Relaxed structures: InGa4P4As

Films of InGa4P4As with (010) faces were cut to different thicknesses. Each has the bulk's composition, and bare surfaces. Indices refer to the conventional cell of the ordered crystal (Cm). The in-plane lattice was held at the bulk's, and all atoms relaxed.

InGa4P4As (Cm), relaxed in PBEsol:
{"group": "Cm", "cell": {"a": 13.028, "b": 3.933, "c": 9.655, "beta": 119.33}, "sites": [["As", "2a", 0.0114, 0, 0.2525], ["Ga", "2a", 0.1082, 0.5, 0.4116], ["Ga", "2a", 0.1974, 0, 0.7923], ["Ga", "2a", 0.4036, 0, 0.6082], ["Ga", "2a", 0.4951, 0.5, 0.9891], ["In", "2a", 0.2955, 0.5, 0.1998], ["P", "2a", 0.0993, 0.5, 0.6501], ["P", "2a", 0.1875, 0, 0.0291], ["P", "2a", 0.3057, 0.5, 0.4685], ["P", "2a", 0.3963, 0, 0.8487]]}

The (010) surface of InGa4P4As (Cm), 3.9 Å film, relaxed in HSE06:
20
Lattice="11.8784 -0.0003 0 -2.6872 9.3204 0 0 0 14.9667" pbc="T T F"
As 3.994 6.823 6.024
P 8.175 1.498 6.226
P 2.827 3.098 6.24
P 9.507 5.082 6.517
P -1.213 8.781 6.489
Ga 4.377 4.644 7.031
In 5.702 8.471 7.09
Ga 3.1 0.987 7.177
Ga 9.687 2.891 7.307
Ga -0.871 6.654 7.369
Ga 6.412 1.994 7.597
Ga 2.404 7.551 7.659
Ga 7.695 5.647 7.789
In 1.106 3.811 7.877
Ga 8.972 9.304 7.936
P 4.912 0.422 8.45
P 6.069 4.121 8.478
P 0.892 6.158 8.741
P 7.423 7.758 8.727
As -0.601 2.163 8.943

The (010) surface of InGa4P4As (Cm), 3.9 Å film, relaxed in PBEsol:
20
Lattice="11.82 0 0 -2.6737 9.2775 0 0 0 14.9667" pbc="T T F"
As 3.979 6.786 6.022
P 8.136 1.493 6.218
P 2.823 3.082 6.223
P 9.462 5.059 6.505
P -1.203 8.74 6.467
Ga 4.354 4.621 7.051
In 5.667 8.435 7.115
Ga 3.081 0.984 7.185
Ga 9.635 2.881 7.317
Ga -0.87 6.627 7.375
Ga 6.377 1.988 7.592
Ga 2.388 7.519 7.649
Ga 7.654 5.622 7.782
In 1.094 3.796 7.852
Ga 8.927 9.26 7.916
P 4.889 0.42 8.462
P 6.043 4.101 8.499
P 0.889 6.132 8.748
P 7.396 7.72 8.743
As -0.594 2.147 8.945

The (010) surface of InGa4P4As (Cm), 3.9 Å film, relaxed in r2SCAN:
20
Lattice="11.8561 -0.0018 0 -2.6833 9.3038 0 0 0 14.9667" pbc="T T F"
As 3.981 6.805 6.026
P 8.165 1.5 6.224
P 2.822 3.087 6.233
P 9.494 5.074 6.534
P -1.214 8.766 6.504
Ga 4.363 4.631 7.024
In 5.687 8.454 7.093
Ga 3.092 0.987 7.177
Ga 9.67 2.886 7.311
Ga -0.867 6.646 7.381
Ga 6.403 1.993 7.586
Ga 2.4 7.539 7.656
Ga 7.678 5.638 7.79
In 1.101 3.803 7.874
Ga 8.95 9.282 7.942
P 4.908 0.423 8.433
P 6.055 4.113 8.463
P 0.895 6.153 8.742
P 7.408 7.738 8.733
As -0.606 2.154 8.941

The (010) surface of InGa4P4As (Cm), 5.9 Å film, relaxed in HSE06:
30
Lattice="11.8784 -0.0003 0 -2.6872 9.3204 0 0 0 16.9334" pbc="T T F"
P 2.784 3.135 6.214
As 3.767 6.871 6.209
P 7.817 1.577 6.308
P 9.212 5.19 6.352
P -1.311 8.856 6.353
In 5.726 8.494 6.736
Ga 9.603 2.951 6.842
Ga 4.443 4.628 6.842
Ga 3.171 0.942 6.876
Ga -0.904 6.625 6.886
P 4.841 0.397 8.467
Ga 6.767 1.856 8.467
As -0.595 2.197 8.467
In 1.578 3.65 8.467
P 6.095 4.155 8.467
Ga 8.086 5.53 8.467
P 0.769 6.084 8.467
Ga 2.772 7.386 8.467
P 7.481 7.827 8.467
Ga -2.433 9.174 8.467
Ga -0.904 6.625 10.048
Ga 3.171 0.942 10.057
Ga 9.603 2.951 10.092
Ga 4.443 4.628 10.092
In 5.726 8.494 10.197
P 7.817 1.577 10.626
P 9.212 5.19 10.581
P -1.311 8.856 10.581
P 2.784 3.135 10.719
As 3.767 6.871 10.724

The (010) surface of InGa4P4As (Cm), 5.9 Å film, relaxed in PBEsol:
30
Lattice="11.82 0 0 -2.6737 9.2775 0 0 0 16.9334" pbc="T T F"
P 2.769 3.121 6.203
As 3.731 6.838 6.208
P 7.763 1.581 6.303
P 9.158 5.171 6.347
P -1.311 8.819 6.347
In 5.687 8.459 6.755
Ga 3.154 0.938 6.892
Ga 9.551 2.94 6.86
Ga 4.418 4.608 6.858
Ga -0.904 6.596 6.903
P 4.827 0.394 8.467
Ga 6.746 1.845 8.467
As -0.581 2.178 8.467
In 1.598 3.626 8.467
P 6.075 4.134 8.467
Ga 8.062 5.496 8.467
P 0.777 6.055 8.467
Ga 2.776 7.352 8.467
P 7.456 7.785 8.467
Ga -2.399 9.118 8.467
Ga 3.154 0.938 10.041
Ga -0.904 6.596 10.03
Ga 9.551 2.94 10.074
Ga 4.418 4.608 10.075
In 5.687 8.459 10.178
P 7.763 1.581 10.63
P 9.158 5.171 10.586
P -1.311 8.819 10.587
P 2.769 3.121 10.73
As 3.731 6.838 10.725

The (010) surface of InGa4P4As (Cm), 5.9 Å film, relaxed in r2SCAN:
30
Lattice="11.8561 -0.0018 0 -2.6833 9.3038 0 0 0 16.9334" pbc="T T F"
P 2.787 3.123 6.211
As 3.752 6.853 6.213
P 7.796 1.582 6.309
P 9.196 5.18 6.355
P -1.308 8.841 6.355
In 5.711 8.478 6.734
Ga 9.582 2.947 6.844
Ga 4.433 4.618 6.843
Ga 3.168 0.938 6.879
Ga -0.904 6.615 6.89
P 4.834 0.395 8.467
Ga 6.753 1.856 8.467
As -0.599 2.189 8.467
In 1.579 3.639 8.467
P 6.081 4.15 8.467
Ga 8.071 5.517 8.467
P 0.766 6.076 8.467
Ga 2.767 7.374 8.467
P 7.472 7.809 8.467
Ga -2.427 9.155 8.467
Ga -0.904 6.615 10.044
Ga 3.168 0.938 10.055
Ga 9.582 2.947 10.089
Ga 4.433 4.618 10.091
In 5.711 8.478 10.199
P 7.796 1.582 10.624
P 9.196 5.18 10.578
P -1.308 8.841 10.578
P 2.787 3.123 10.723
As 3.752 6.853 10.721

The (010) surface of InGa4P4As (Cm), 7.9 Å film, relaxed in HSE06:
40
Lattice="11.8784 -0.0003 0 -2.6872 9.3204 0 0 0 18.9001" pbc="T T F"
P 2.811 3.141 6.171
As 3.764 6.869 6.181
P 7.797 1.569 6.294
P -1.313 8.863 6.335
P 9.213 5.182 6.353
Ga 9.549 2.954 6.928
Ga 4.408 4.649 6.937
In 5.666 8.504 6.857
Ga 3.119 0.969 6.959
Ga -0.961 6.651 6.988
In 1.48 3.706 8.277
Ga 2.66 7.439 8.326
Ga -2.518 9.211 8.348
Ga 6.677 1.872 8.365
Ga 8.027 5.527 8.38
P 4.762 0.43 8.524
As 11.229 2.215 8.498
P 6.049 4.171 8.531
P 0.697 6.116 8.528
P 7.451 7.824 8.49
P 7.98 1.456 10.372
P 2.856 3.164 10.41
P 9.358 5.09 10.377
As 3.946 6.875 10.402
P -1.233 8.831 10.369
Ga 3.431 0.867 10.52
Ga -0.606 6.533 10.535
Ga 9.943 2.778 10.574
Ga 4.765 4.551 10.552
In 6.076 8.366 10.623
Ga 6.322 1.99 11.912
Ga 7.715 5.629 11.941
In 1.071 3.844 12.043
Ga 2.266 7.614 11.972
Ga 9.004 9.309 11.963
P 4.617 0.521 12.547
P 5.969 4.203 12.565
P 0.514 6.229 12.606
As 11.047 2.208 12.719
P 7.407 7.801 12.729

The (010) surface of InGa4P4As (Cm), 7.9 Å film, relaxed in PBEsol:
40
Lattice="11.82 0 0 -2.6737 9.2775 0 0 0 18.9001" pbc="T T F"
P 2.799 3.125 6.169
As 3.731 6.837 6.186
P 7.742 1.572 6.3
P 9.154 5.165 6.349
P -1.315 8.825 6.33
Ga 9.49 2.945 6.948
In 5.626 8.47 6.884
Ga 3.102 0.966 6.981
Ga 4.378 4.629 6.964
Ga -0.963 6.623 7.009
In 1.488 3.688 8.282
Ga 2.658 7.405 8.335
Ga -2.493 9.163 8.349
Ga 6.649 1.862 8.377
Ga 7.996 5.494 8.387
P 4.747 0.426 8.535
As 11.18 2.199 8.499
P 6.028 4.148 8.546
P 0.702 6.093 8.534
P 7.428 7.78 8.494
P 7.949 1.454 10.366
P 2.855 3.142 10.406
P 9.32 5.065 10.366
As 3.933 6.837 10.401
P -1.219 8.787 10.354
Ga 3.423 0.855 10.514
Ga -0.598 6.501 10.523
Ga 9.905 2.766 10.565
Ga 4.754 4.525 10.551
In 6.061 8.326 10.618
Ga 6.284 1.984 11.891
Ga 7.675 5.604 11.919
Ga 8.952 9.267 11.936
In 1.053 3.831 12.016
Ga 2.244 7.584 11.953
P 4.581 0.526 12.551
P 5.932 4.187 12.57
P 0.495 6.211 12.6
As 10.978 2.198 12.714
P 7.372 7.763 12.731

The (010) surface of InGa4P4As (Cm), 7.9 Å film, relaxed in r2SCAN:
40
Lattice="11.8561 -0.0018 0 -2.6833 9.3038 0 0 0 18.9001" pbc="T T F"
P 2.817 3.13 6.171
As 3.745 6.853 6.192
P 7.774 1.575 6.301
P -1.312 8.847 6.348
P 9.194 5.171 6.36
Ga 9.528 2.947 6.929
Ga 4.399 4.639 6.936
In 5.653 8.487 6.854
Ga 3.117 0.966 6.961
Ga -0.96 6.641 6.992
In 1.48 3.697 8.277
Ga 2.655 7.425 8.337
Ga 6.662 1.872 8.371
Ga 8.014 5.515 8.386
Ga -2.513 9.195 8.356
P 4.756 0.427 8.521
As 11.204 2.205 8.49
P 6.038 4.165 8.529
P 0.695 6.112 8.527
P 7.442 7.805 8.487
P 7.964 1.459 10.373
P 2.856 3.154 10.413
P 9.342 5.078 10.379
As 3.935 6.858 10.41
P -1.232 8.818 10.371
Ga 3.427 0.864 10.514
Ga 4.756 4.542 10.544
Ga -0.607 6.524 10.529
Ga 9.925 2.772 10.563
In 6.066 8.348 10.624
Ga 6.309 1.988 11.908
Ga 7.703 5.617 11.939
In 1.067 3.836 12.046
Ga 2.259 7.6 11.971
Ga 8.986 9.29 11.964
P 4.607 0.52 12.54
P 5.957 4.194 12.552
P 0.504 6.227 12.599
As 11.015 2.2 12.708
P 7.404 7.781 12.729
